Relaxed structures: MoO3

Biaxial strain was applied to MoO3 in the (010) plane. Positive strain is tensile. The atoms and the rest of the lattice relaxed, so that the only stress is the imposed one.

MoO3 (Pnma), +0.8% biaxial strain in the (010) plane, relaxed in r2SCAN+rVV10 (VASP):
{"group": "Pnma", "cell": {"a": 13.79, "b": 3.678, "c": 3.934}, "sites": [["Mo", "4c", 0.1047, 0.25, 0.0804], ["O", "4c", 0.0658, 0.75, 0.0007], ["O", "4c", 0.0893, 0.25, 0.5207], ["O", "4c", 0.2255, 0.25, 0.0353]]}

MoO3 (Pnma), +0.8% biaxial strain in the (010) plane, relaxed in rev-vdW-DF2 (VASP):
{"group": "Pnma", "cell": {"a": 14.25, "b": 3.695, "c": 3.934}, "sites": [["Mo", "4c", 0.1022, 0.25, 0.0754], ["O", "4c", 0.0645, 0.75, 0.9997], ["O", "4c", 0.0871, 0.25, 0.5195], ["O", "4c", 0.2198, 0.25, 0.0328]]}

MoO3 (Pnma), +1.6% biaxial strain in the (010) plane, relaxed in r2SCAN+rVV10 (VASP):
{"group": "Pnma", "cell": {"a": 13.9, "b": 3.669, "c": 3.965}, "sites": [["Mo", "4c", 0.1039, 0.25, 0.0839], ["O", "4c", 0.065, 0.75, 0.0012], ["O", "4c", 0.0894, 0.25, 0.5202], ["O", "4c", 0.2237, 0.25, 0.0361]]}

MoO3 (Pnma), +1.6% biaxial strain in the (010) plane, relaxed in rev-vdW-DF2 (VASP):
{"group": "Pnma", "cell": {"a": 14.363, "b": 3.686, "c": 3.965}, "sites": [["Mo", "4c", 0.1014, 0.25, 0.0791], ["O", "4c", 0.0637, 0.75, 0.0003], ["O", "4c", 0.0871, 0.25, 0.5192], ["O", "4c", 0.218, 0.25, 0.0336]]}

MoO3 (Pnma), +2.4% biaxial strain in the (010) plane, relaxed in r2SCAN+rVV10 (VASP):
{"group": "Pnma", "cell": {"a": 14.009, "b": 3.661, "c": 3.997}, "sites": [["Mo", "4c", 0.1032, 0.25, 0.0871], ["O", "4c", 0.0642, 0.75, 0.0018], ["O", "4c", 0.0893, 0.25, 0.5195], ["O", "4c", 0.2219, 0.25, 0.0369]]}

MoO3 (Pnma), +2.4% biaxial strain in the (010) plane, relaxed in rev-vdW-DF2 (VASP):
{"group": "Pnma", "cell": {"a": 14.476, "b": 3.679, "c": 3.996}, "sites": [["Mo", "4c", 0.1006, 0.25, 0.0826], ["O", "4c", 0.0629, 0.75, 0.0009], ["O", "4c", 0.087, 0.25, 0.5186], ["O", "4c", 0.2162, 0.25, 0.0344]]}

MoO3 (Pnma), +2.4% biaxial strain in the (010) plane, other dimensions held, relaxed in r2SCAN+rVV10 (VASP):
{"group": "Pnma", "cell": {"a": 14.009, "b": 3.687, "c": 3.997}, "sites": [["Mo", "4c", 0.1023, 0.25, 0.0866], ["O", "4c", 0.0642, 0.75, 0.0035], ["O", "4c", 0.0887, 0.25, 0.5192], ["O", "4c", 0.221, 0.25, 0.0359]]}

MoO3 (Pnma), +2.4% biaxial strain in the (010) plane, other dimensions held, relaxed in rev-vdW-DF2 (VASP):
{"group": "Pnma", "cell": {"a": 14.476, "b": 3.703, "c": 3.996}, "sites": [["Mo", "4c", 0.0998, 0.25, 0.0823], ["O", "4c", 0.0628, 0.75, 0.0026], ["O", "4c", 0.0863, 0.25, 0.5184], ["O", "4c", 0.2154, 0.25, 0.0338]]}
